Relaxed structures: Hf2Ti3N5

In Hf2Ti3N5, one N atom in 25 (next to 1 Hf and 5 Ti) was replaced by C or S. All runs used one cell of 50 atoms, in which the atoms and the lattice relaxed.

C substituting for N (next to 1 Hf and 5 Ti) in Hf2Ti3N5 (I4/mmm), 1 in 25, relaxed in r2SCAN:
{"group": "I4", "cell": {"a": 6.929, "c": 21.861}, "sites": [["C", "2a", 0, 0, 0.4956], ["Hf", "2a", 0, 0, 0.2051], ["Hf", "2a", 0, 0, 0.5955], ["Hf", "8c", 0.0998, 0.3, 0.7056], ["Hf", "8c", 0.1007, 0.3, 0.0944], ["N", "2a", 0, 0, 0.0977], ["N", "2a", 0, 0, 0.3034], ["N", "2a", 0, 0, 0.7028], ["N", "2a", 0, 0, 0.8999], ["N", "8c", 0.099, 0.2981, 0.996], ["N", "8c", 0.0995, 0.3009, 0.3999], ["N", "8c", 0.0996, 0.2997, 0.202], ["N", "8c", 0.1, 0.3006, 0.8042], ["N", "8c", 0.1005, 0.3015, 0.5983], ["Ti", "2a", 0, 0, 0.4001], ["Ti", "2a", 0, 0, 0.8069], ["Ti", "2a", 0, 0, 0.9935], ["Ti", "8c", 0.0937, 0.2927, 0.4932], ["Ti", "8c", 0.1007, 0.2988, 0.8997], ["Ti", "8c", 0.1031, 0.3018, 0.3065]]}

C substituting for N (next to 1 Hf and 5 Ti) in Hf2Ti3N5 (I4/mmm), 1 in 25, relaxed in PBEsol:
{"group": "I4", "cell": {"a": 6.887, "c": 21.7}, "sites": [["C", "2a", 0, 0, 0.4955], ["Hf", "2a", 0, 0, 0.2044], ["Hf", "2a", 0, 0, 0.5961], ["Hf", "8c", 0.0999, 0.3, 0.705], ["Hf", "8c", 0.1005, 0.3, 0.0951], ["N", "2a", 0, 0, 0.0973], ["N", "2a", 0, 0, 0.3036], ["N", "2a", 0, 0, 0.7032], ["N", "2a", 0, 0, 0.9], ["N", "8c", 0.0994, 0.2984, 0.9959], ["N", "8c", 0.0995, 0.3007, 0.3999], ["N", "8c", 0.0998, 0.2998, 0.2024], ["N", "8c", 0.0999, 0.3002, 0.8043], ["N", "8c", 0.1004, 0.3011, 0.5979], ["Ti", "2a", 0, 0, 0.3998], ["Ti", "2a", 0, 0, 0.8062], ["Ti", "2a", 0, 0, 0.994], ["Ti", "8c", 0.0951, 0.2946, 0.4938], ["Ti", "8c", 0.1004, 0.2991, 0.8999], ["Ti", "8c", 0.1016, 0.301, 0.3059]]}

S substituting for N (next to 1 Hf and 5 Ti) in Hf2Ti3N5 (I4/mmm), 1 in 25, relaxed in r2SCAN:
{"group": "I4", "cell": {"a": 6.962, "c": 22.056}, "sites": [["Hf", "2a", 0, 0, 0.2052], ["Hf", "2a", 0, 0, 0.6074], ["Hf", "8c", 0.1006, 0.3013, 0.7064], ["Hf", "8c", 0.102, 0.3002, 0.0952], ["N", "2a", 0, 0, 0.0984], ["N", "2a", 0, 0, 0.301], ["N", "2a", 0, 0, 0.7066], ["N", "2a", 0, 0, 0.8994], ["N", "8c", 0.0999, 0.3017, 0.5994], ["N", "8c", 0.1005, 0.303, 0.3991], ["N", "8c", 0.1006, 0.3009, 0.8041], ["N", "8c", 0.1009, 0.3005, 0.202], ["N", "8c", 0.1066, 0.2986, 0.9958], ["S", "2a", 0, 0, 0.4974], ["Ti", "2a", 0, 0, 0.3905], ["Ti", "2a", 0, 0, 0.8045], ["Ti", "2a", 0, 0, 0.9931], ["Ti", "8c", 0.0977, 0.2989, 0.3062], ["Ti", "8c", 0.1027, 0.2982, 0.899], ["Ti", "8c", 0.1196, 0.3249, 0.492]]}

S substituting for N (next to 1 Hf and 5 Ti) in Hf2Ti3N5 (I4/mmm), 1 in 25, relaxed in PBEsol:
{"group": "I4", "cell": {"a": 6.919, "c": 21.876}, "sites": [["Hf", "2a", 0, 0, 0.2046], ["Hf", "2a", 0, 0, 0.6073], ["Hf", "8c", 0.1006, 0.3013, 0.7058], ["Hf", "8c", 0.102, 0.3002, 0.0956], ["N", "2a", 0, 0, 0.0979], ["N", "2a", 0, 0, 0.3011], ["N", "2a", 0, 0, 0.707], ["N", "2a", 0, 0, 0.8995], ["N", "8c", 0.0999, 0.3014, 0.5987], ["N", "8c", 0.1006, 0.3028, 0.3991], ["N", "8c", 0.1007, 0.3007, 0.8043], ["N", "8c", 0.1008, 0.3004, 0.2023], ["N", "8c", 0.1072, 0.2979, 0.9957], ["S", "2a", 0, 0, 0.4971], ["Ti", "2a", 0, 0, 0.3908], ["Ti", "2a", 0, 0, 0.8046], ["Ti", "2a", 0, 0, 0.9936], ["Ti", "8c", 0.0987, 0.3, 0.3056], ["Ti", "8c", 0.1027, 0.2991, 0.8991], ["Ti", "8c", 0.117, 0.3248, 0.4928]]}
